Relaxed structures: ScTaO4

In ScTaO4, every Sc atom was replaced by Al, V or La. Each began in the structure of ScTaO4, and the atoms and the lattice relaxed within its symmetry.

VTaO4 (Cmc21), held on the lattice of ScTaO4, spin-polarized, relaxed in PBEsol (VASP):
{"group": "Cmc2_1", "cell": {"a": 3.718, "b": 15.715, "c": 5.199}, "sites": [["O", "4a", 0, 0.1166, 0.8513], ["O", "4a", 0, 0.2753, 0.403], ["O", "4a", 0, 0.3446, 0.9443], ["O", "4a", 0, 0.4876, 0.568], ["Ta", "4a", 0, 0.4128, 0.2517], ["V", "4a", 0, 0.2304, 0.0483]]}
